Relaxed structures: Ca4RhPd3

One point defect at a time was put into Ca4RhPd3: Ca vacancy; Rh-on-Ca antisite; Rh-on-Pd antisite (site 2 of 3). The perfect cell has 32 atoms. Its lattice was held, and the atoms relaxed.

Ca4RhPd3 (P4/mmm), relaxed in r2SCAN:
{"group": "P4/mmm", "cell": {"a": 4.903, "c": 6.969}, "sites": [["Ca", "4i", 0, 0.5, 0.2464], ["Pd", "1b", 0, 0, 0.5], ["Pd", "1c", 0.5, 0.5, 0], ["Pd", "1d", 0.5, 0.5, 0.5], ["Rh", "1a", 0, 0, 0]]}

Ca4RhPd3 (P4/mmm), relaxed in PBEsol:
{"group": "P4/mmm", "cell": {"a": 4.853, "c": 6.894}, "sites": [["Ca", "4i", 0, 0.5, 0.2464], ["Pd", "1b", 0, 0, 0.5], ["Pd", "1c", 0.5, 0.5, 0], ["Pd", "1d", 0.5, 0.5, 0.5], ["Rh", "1a", 0, 0, 0]]}

A neutral Ca vacancy in Ca4RhPd3 (P4/mmm), 32-atom cell, relaxed in r2SCAN:
{"group": "Imm2", "cell": {"a": 9.806, "b": 9.806, "c": 13.937}, "sites": [["Ca", "2a", 0, 0, 0.1492], ["Ca", "2a", 0, 0, 0.6246], ["Ca", "2a", 0, 0, 0.8729], ["Ca", "2b", 0, 0.5, 0.1225], ["Ca", "2b", 0, 0.5, 0.3762], ["Ca", "2b", 0, 0.5, 0.6218], ["Ca", "2b", 0, 0.5, 0.8751], ["Ca", "8e", 0.2385, 0.2372, 0.372], ["Ca", "8e", 0.2488, 0.2502, 0.6254], ["Pd", "4c", 0.2414, 0, 0.9992], ["Pd", "4c", 0.2448, 0, 0.5018], ["Pd", "4d", 0, 0.2411, 0.9999], ["Pd", "4d", 0, 0.2427, 0.5], ["Pd", "4d", 0, 0.2528, 0.7518], ["Pd", "4d", 0, 0.2631, 0.2471], ["Rh", "4c", 0.2367, 0.5, 0.7458], ["Rh", "4c", 0.248, 0.5, 0.2515]]}

A neutral Ca vacancy in Ca4RhPd3 (P4/mmm), 32-atom cell, relaxed in PBEsol:
{"group": "Imm2", "cell": {"a": 9.707, "b": 9.707, "c": 13.787}, "sites": [["Ca", "2a", 0, 0, 0.157], ["Ca", "2a", 0, 0, 0.632], ["Ca", "2a", 0, 0, 0.8729], ["Ca", "2b", 0, 0.5, 0.1191], ["Ca", "2b", 0, 0.5, 0.379], ["Ca", "2b", 0, 0.5, 0.6187], ["Ca", "2b", 0, 0.5, 0.878], ["Ca", "8e", 0.2404, 0.2392, 0.3711], ["Ca", "8e", 0.2477, 0.249, 0.6243], ["Pd", "4c", 0.2322, 0, 0.4981], ["Pd", "4c", 0.2363, 0, 0.0013], ["Pd", "4d", 0, 0.2287, 0.4963], ["Pd", "4d", 0, 0.2357, 0.0021], ["Pd", "4d", 0, 0.2574, 0.7522], ["Pd", "4d", 0, 0.2694, 0.2466], ["Rh", "4c", 0.2307, 0.5, 0.7454], ["Rh", "4c", 0.2444, 0.5, 0.2522]]}

A neutral Rh-on-Ca antisite in Ca4RhPd3 (P4/mmm), 32-atom cell, relaxed in r2SCAN:
32
Lattice="0 9.8055 0 -9.8055 0 0 4.9028 4.9028 6.9685" pbc="T T T"
Rh -4.903 0.018 0.01
Rh -4.903 4.885 0.01
Pd -7.378 7.354 0.018
Pd -2.428 7.354 0.018
Rh 0 0.156 0.135
Pd -7.44 2.451 0.095
Pd -2.366 2.451 0.095
Rh 0 4.747 0.135
Rh 0 2.451 1.611
Ca -4.903 2.451 1.746
Ca -7.403 4.853 1.715
Ca -2.403 4.853 1.715
Ca -4.903 7.354 1.708
Ca -7.403 9.855 1.715
Ca -2.403 9.855 1.715
Ca 0 7.354 1.759
Pd -2.2 2.451 3.342
Pd 2.2 2.451 3.342
Pd 0 4.683 3.373
Pd 0 10.026 3.373
Pd -4.903 4.937 3.486
Pd -7.304 7.354 3.476
Pd -2.502 7.354 3.476
Pd -4.903 9.772 3.486
Ca 0 7.354 5.245
Ca -4.903 12.257 5.239
Ca 0 12.257 5.236
Ca -2.442 4.902 5.25
Ca 2.442 4.902 5.25
Ca -4.903 7.354 5.348
Ca -2.442 9.807 5.25
Ca 2.442 9.807 5.25

A neutral Rh-on-Ca antisite in Ca4RhPd3 (P4/mmm), 32-atom cell, relaxed in PBEsol:
32
Lattice="0 9.7066 0 -9.7066 0 0 4.8533 4.8533 6.8937" pbc="T T T"
Rh -4.853 0.016 0.01
Rh -4.853 4.837 0.01
Pd -7.3 7.28 0.017
Pd -2.406 7.28 0.017
Rh 0 0.155 0.134
Pd -7.373 2.427 0.097
Pd -2.333 2.427 0.097
Rh 0 4.698 0.134
Rh 0 2.427 1.605
Ca -4.853 2.427 1.726
Ca -7.32 4.812 1.698
Ca -2.387 4.812 1.698
Ca -4.853 7.28 1.691
Ca 0 7.28 1.74
Ca -7.32 9.748 1.698
Ca -2.387 9.748 1.698
Pd -2.186 2.427 3.308
Pd 2.186 2.427 3.308
Pd 0 4.636 3.331
Pd 0 9.924 3.331
Pd -4.853 4.886 3.448
Pd -7.233 7.28 3.44
Pd -2.474 7.28 3.44
Pd -4.853 9.674 3.448
Ca -2.417 4.852 5.193
Ca 2.417 4.852 5.193
Ca 0 7.28 5.188
Ca -2.417 9.708 5.193
Ca 2.417 9.708 5.193
Ca -4.853 12.133 5.182
Ca 0 12.133 5.182
Ca -4.853 7.28 5.278

A neutral Rh-on-Pd antisite (site 2 of 3) in Ca4RhPd3 (P4/mmm), 32-atom cell, relaxed in r2SCAN:
{"group": "I4/mmm", "cell": {"a": 9.806, "c": 13.937}, "sites": [["Ca", "16n", 0, 0.2476, 0.3781], ["Ca", "16n", 0, 0.2509, 0.1235], ["Pd", "2a", 0, 0, 0], ["Pd", "4c", 0, 0.5, 0], ["Pd", "4d", 0, 0.5, 0.25], ["Pd", "4e", 0, 0, 0.2502], ["Pd", "8f", 0.25, 0.25, 0.25], ["Rh", "2b", 0, 0, 0.5], ["Rh", "8h", 0.2497, 0.2497, 0]]}

A neutral Rh-on-Pd antisite (site 2 of 3) in Ca4RhPd3 (P4/mmm), 32-atom cell, relaxed in PBEsol:
{"group": "I4/mmm", "cell": {"a": 9.707, "c": 13.787}, "sites": [["Ca", "16n", 0, 0.2476, 0.3781], ["Ca", "16n", 0, 0.2508, 0.1235], ["Pd", "2a", 0, 0, 0], ["Pd", "4c", 0, 0.5, 0], ["Pd", "4d", 0, 0.5, 0.25], ["Pd", "4e", 0, 0, 0.2502], ["Pd", "8f", 0.25, 0.25, 0.25], ["Rh", "2b", 0, 0, 0.5], ["Rh", "8h", 0.2496, 0.2496, 0]]}
